Relaxed structures from a DFT study of interstitial H in CdS (P63mc)

They can include metastable forms and reference structures, such as a clean host or a free molecule. Learned potentials proposed many of the starting structures, and made any amorphous part.

A periodic cell (Cd24HS24, charge -1), relaxed in DD-RSH-CAM:
49
Lattice="8.2872 0 -6.7361 -4.1436 7.1769 -6.7361 4.1436 7.1769 6.7361" pbc="T T T"
Cd 4.207 4.878 -10.1
Cd 6.225 8.745 -10.004
H 6.222 10.752 -9.401
S 2.116 8.34 -7.621
S 4.172 4.751 -7.55
S 6.218 8.278 -7.47
Cd 2.09 5.959 -6.763
Cd 4.17 9.544 -6.711
Cd 8.247 9.572 -6.715
Cd 6.191 13.083 -6.724
Cd 6.256 5.897 -6.637
Cd -2.061 6.028 -6.648
S 8.152 2.296 -4.352
S 0.15 9.498 -4.338
S 4.091 2.346 -4.231
S 2.15 5.937 -4.224
S 4.226 9.531 -4.168
S 8.286 9.643 -4.173
S 6.168 13.086 -4.178
S 6.396 5.877 -4.117
S -2.057 6.178 -4.127
Cd 6.156 1.133 -3.423
Cd 4.252 4.752 -3.424
Cd -0.018 4.875 -3.426
Cd 2.149 8.329 -3.407
Cd 6.292 8.287 -3.368
Cd 4.058 11.937 -3.365
Cd 8.606 4.576 -3.275
Cd -0.251 11.797 -3.295
S 2.079 1.186 -0.895
S -0.008 4.741 -0.894
S 4.122 4.766 -0.893
S 10.315 8.293 -0.887
S 2.037 8.391 -0.873
S 6.177 8.331 -0.816
S 0.042 11.979 -0.752
S 4.125 11.975 -0.814
S 8.21 4.771 -0.742
Cd -0.033 2.334 -0.114
Cd 4.171 2.365 -0.102
Cd 2.048 5.974 -0.101
Cd 8.271 9.517 -0.034
Cd 4.112 9.567 -0.027
Cd 6.139 5.948 0.078
S 2.088 6.104 2.402
S 4.141 9.637 2.511
S 6.076 5.893 2.604
Cd 6.156 8.312 3.309
Cd 2.072 8.425 3.313
